Relaxed structures: KBr

Superlattices of KBr and KCl were built with (001) interfaces. Each has n planes of Br and then n of Cl, and n was varied. Each stands free: its atoms and lattice relaxed, so the two kinds of layer share one in-plane lattice. The two pure crystals are given unstrained, in the same structure.

KBr (Fm-3m), relaxed in AM05 (VASP):
{"group": "Fm-3m", "cell": {"a": 6.674}, "sites": [["Br", "4b", 0, 0, 0.5], ["K", "4a", 0, 0, 0]]}

KBr (Fm-3m), relaxed in SCAN+rVV10 (VASP):
{"group": "Fm-3m", "cell": {"a": 6.534}, "sites": [["Br", "4b", 0, 0, 0.5], ["K", "4a", 0, 0, 0]]}

K2BrCl (P4/mmm), 1 + 1 superlattice, relaxed in r2SCAN (our DFT code):
{"group": "P4/mmm", "cell": {"a": 4.57, "c": 6.463}, "sites": [["Br", "1b", 0, 0, 0.5], ["Cl", "1c", 0.5, 0.5, 0], ["K", "1a", 0, 0, 0], ["K", "1d", 0.5, 0.5, 0.5]]}

K2BrCl (P4/mmm), 1 + 1 superlattice, relaxed in PBEsol (our DFT code):
{"group": "P4/mmm", "cell": {"a": 4.532, "c": 6.409}, "sites": [["Br", "1b", 0, 0, 0.5], ["Cl", "1c", 0.5, 0.5, 0], ["K", "1a", 0, 0, 0], ["K", "1d", 0.5, 0.5, 0.5]]}

K2BrCl (P4/mmm), 1 + 1 superlattice, relaxed in AM05 (VASP):
{"group": "P4/mmm", "cell": {"a": 4.613, "c": 6.524}, "sites": [["Br", "1b", 0, 0, 0.5], ["Cl", "1c", 0.5, 0.5, 0], ["K", "1a", 0, 0, 0], ["K", "1d", 0.5, 0.5, 0.5]]}

K2BrCl (P4/mmm), 1 + 1 superlattice, relaxed in SCAN+rVV10 (VASP):
{"group": "P4/mmm", "cell": {"a": 4.519, "c": 6.395}, "sites": [["Br", "1b", 0, 0, 0.5], ["Cl", "1c", 0.5, 0.5, 0], ["K", "1a", 0, 0, 0], ["K", "1d", 0.5, 0.5, 0.5]]}

K2BrCl (P4/mmm), 1 + 1 superlattice, relaxed in r2SCAN+D4 (our DFT code):
{"group": "P4/mmm", "cell": {"a": 4.551, "c": 6.436}, "sites": [["Br", "1b", 0, 0, 0.5], ["Cl", "1c", 0.5, 0.5, 0], ["K", "1a", 0, 0, 0], ["K", "1d", 0.5, 0.5, 0.5]]}

K2BrCl (P4/nmm), 2 + 2 superlattice, relaxed in r2SCAN (our DFT code):
{"group": "P4/nmm", "origin": 2, "cell": {"a": 4.573, "c": 12.893}, "sites": [["Br", "2c", 0.25, 0.25, 0.3733], ["Cl", "2c", 0.25, 0.25, 0.8774], ["K", "2c", 0.25, 0.25, 0.1195], ["K", "2c", 0.25, 0.25, 0.6313]]}

K2BrCl (P4/nmm), 2 + 2 superlattice, relaxed in PBEsol (our DFT code):
{"group": "P4/nmm", "origin": 2, "cell": {"a": 4.534, "c": 12.784}, "sites": [["Br", "2c", 0.25, 0.25, 0.3734], ["Cl", "2c", 0.25, 0.25, 0.8774], ["K", "2c", 0.25, 0.25, 0.1195], ["K", "2c", 0.25, 0.25, 0.6315]]}

K2BrCl (P4/nmm), 2 + 2 superlattice, relaxed in SCAN+rVV10 (VASP):
{"group": "P4/nmm", "origin": 2, "cell": {"a": 4.52, "c": 12.74}, "sites": [["Br", "2c", 0.25, 0.25, 0.3733], ["Cl", "2c", 0.25, 0.25, 0.8759], ["K", "2c", 0.25, 0.25, 0.1189], ["K", "2c", 0.25, 0.25, 0.6311]]}

K2BrCl (P4/mmm), 3 + 3 superlattice, relaxed in r2SCAN (our DFT code):
{"group": "P4/mmm", "cell": {"a": 4.572, "c": 19.345}, "sites": [["Br", "1d", 0.5, 0.5, 0.5], ["Br", "2g", 0, 0, 0.3293], ["Cl", "1a", 0, 0, 0], ["Cl", "2h", 0.5, 0.5, 0.1623], ["K", "1b", 0, 0, 0.5], ["K", "1c", 0.5, 0.5, 0], ["K", "2g", 0, 0, 0.1607], ["K", "2h", 0.5, 0.5, 0.3269]]}

K2BrCl (P4/mmm), 3 + 3 superlattice, relaxed in PBEsol (our DFT code):
{"group": "P4/mmm", "cell": {"a": 4.534, "c": 19.181}, "sites": [["Br", "1d", 0.5, 0.5, 0.5], ["Br", "2g", 0, 0, 0.3293], ["Cl", "1a", 0, 0, 0], ["Cl", "2h", 0.5, 0.5, 0.1623], ["K", "1b", 0, 0, 0.5], ["K", "1c", 0.5, 0.5, 0], ["K", "2g", 0, 0, 0.1607], ["K", "2h", 0.5, 0.5, 0.3269]]}

K2BrCl (P4/mmm), 3 + 3 superlattice, relaxed in SCAN+rVV10 (VASP):
{"group": "P4/mmm", "cell": {"a": 4.521, "c": 19.128}, "sites": [["Br", "1d", 0.5, 0.5, 0.5], ["Br", "2g", 0, 0, 0.3295], ["Cl", "1a", 0, 0, 0], ["Cl", "2h", 0.5, 0.5, 0.1626], ["K", "1b", 0, 0, 0.5], ["K", "1c", 0.5, 0.5, 0], ["K", "2g", 0, 0, 0.1608], ["K", "2h", 0.5, 0.5, 0.3271]]}

KCl (Fm-3m), relaxed in AM05 (VASP):
{"group": "Fm-3m", "cell": {"a": 6.352}, "sites": [["Cl", "4b", 0, 0, 0.5], ["K", "4a", 0, 0, 0]]}

KCl (Fm-3m), relaxed in SCAN+rVV10 (VASP):
{"group": "Fm-3m", "cell": {"a": 6.22}, "sites": [["Cl", "4b", 0, 0, 0.5], ["K", "4a", 0, 0, 0]]}
